Relaxed structures: Mg2Cd2Se3Te

Films of Mg2Cd2Se3Te with (11-20) faces were cut to different thicknesses. Each has the bulk's composition, and bare surfaces. Indices refer to the conventional cell of the ordered crystal (P3m1). The in-plane lattice was held at the bulk's, and all atoms relaxed.

The (11-20) surface of Mg2Cd2Se3Te (P3m1), 4.4 Å film, relaxed in PBE:
16
Lattice="14.3095 0 0 0 7.63 0 0 0 15.2026" pbc="T T F"
Te 8.118 3.74 6.1
Se 1.089 3.853 6.331
Se 11.808 6.339 6.332
Se 4.556 6.406 6.488
Cd 10.656 4.143 7.189
Mg 3.418 4.278 7.227
Cd 14.235 6.018 7.233
Mg 6.91 5.918 7.26
Mg 6.91 2.103 7.943
Cd 10.656 0.328 8.014
Mg 3.418 0.463 7.976
Cd 14.235 2.203 7.969
Se 4.556 2.591 8.714
Se 1.089 0.038 8.872
Se 11.808 2.523 8.871
Te 8.118 7.555 9.103

The (11-20) surface of Mg2Cd2Se3Te (P3m1), 6.6 Å film, relaxed in PBE:
24
Lattice="14.3095 0 0 0 7.63 0 0 0 17.4052" pbc="T T F"
Te 7.995 3.611 6.195
Se 1.017 3.657 6.369
Se 11.759 6.519 6.369
Se 4.397 6.449 6.482
Mg 6.835 5.997 6.841
Cd 10.595 4.249 6.922
Cd 14.228 5.938 6.933
Mg 3.411 4.183 6.958
Cd 0.237 2.594 8.703
Se 4.478 2.579 8.703
Mg 7.138 2.627 8.703
Se 11.789 2.627 8.703
Se 1.057 7.603 8.703
Mg 3.712 7.612 8.703
Te 8.116 7.604 8.703
Cd 11.059 7.627 8.703
Mg 3.411 4.183 10.447
Cd 10.595 4.249 10.483
Cd 14.228 5.938 10.472
Mg 6.835 5.997 10.564
Se 4.397 6.449 10.923
Se 1.017 3.657 11.036
Se 11.759 6.519 11.036
Te 7.995 3.611 11.21

The (11-20) surface of Mg2Cd2Se3Te (P3m1), 8.8 Å film, relaxed in PBE:
32
Lattice="14.3095 0 0 0 7.63 0 0 0 19.6078" pbc="T T F"
Te 7.997 3.654 6.08
Se 1.003 3.718 6.337
Se 11.752 6.457 6.373
Se 4.385 6.414 6.502
Cd 10.547 4.229 7.018
Mg 6.803 5.948 6.956
Mg 3.333 4.219 7.142
Cd 14.195 5.939 7.091
Mg 7.078 2.584 8.486
Mg 3.692 0.02 8.629
Cd 10.959 0.011 8.595
Cd 0.171 2.548 8.551
Se 11.771 2.589 8.728
Se 4.462 2.566 8.765
Se 1.058 7.622 8.787
Te 8.067 7.612 8.76
Se 1.058 3.807 10.821
Te 8.067 3.797 10.848
Se 4.462 6.381 10.843
Se 11.771 6.404 10.88
Mg 3.692 3.835 10.979
Cd 10.959 3.826 11.013
Cd 0.171 6.363 11.056
Mg 7.078 6.399 11.122
Mg 3.333 0.404 12.466
Cd 14.195 2.124 12.517
Cd 10.547 0.414 12.59
Mg 6.803 2.133 12.652
Se 4.385 2.599 13.106
Se 11.752 2.642 13.235
Se 1.003 7.533 13.271
Te 7.997 7.469 13.528

The (11-20) surface of Mg2Cd2Se3Te (P3m1), 11.0 Å film, relaxed in PBE:
40
Lattice="14.3095 0 0 0 7.63 0 0 0 21.8104" pbc="T T F"
Te 7.972 3.626 6.085
Se 0.973 3.685 6.385
Se 11.721 6.472 6.385
Se 4.344 6.418 6.543
Mg 6.777 5.946 6.868
Cd 10.522 4.237 6.992
Cd 14.166 5.926 7.046
Mg 3.31 4.209 7.14
Mg 7.069 2.594 8.525
Cd 10.959 0.002 8.646
Cd 0.16 2.571 8.65
Te 8.07 7.622 8.622
Se 1.042 0.007 8.709
Mg 3.67 0.005 8.703
Se 4.454 2.548 8.746
Se 11.756 2.585 8.696
Se 1.067 3.805 10.905
Mg 3.694 3.818 10.905
Te 8.019 3.79 10.905
Cd 10.895 3.839 10.905
Cd 0.182 6.367 10.905
Se 4.423 6.369 10.905
Mg 7.028 6.403 10.905
Se 11.789 6.393 10.905
Se 1.042 0.007 13.102
Mg 3.67 0.005 13.107
Se 4.454 2.548 13.064
Se 11.756 2.585 13.114
Cd 10.959 0.002 13.164
Cd 0.16 2.571 13.161
Te 8.07 7.622 13.188
Mg 7.069 2.594 13.285
Mg 3.31 4.209 14.67
Cd 10.522 4.237 14.819
Cd 14.166 5.926 14.764
Mg 6.777 5.946 14.942
Se 4.344 6.418 15.267
Se 0.973 3.685 15.425
Se 11.721 6.472 15.425
Te 7.972 3.626 15.725
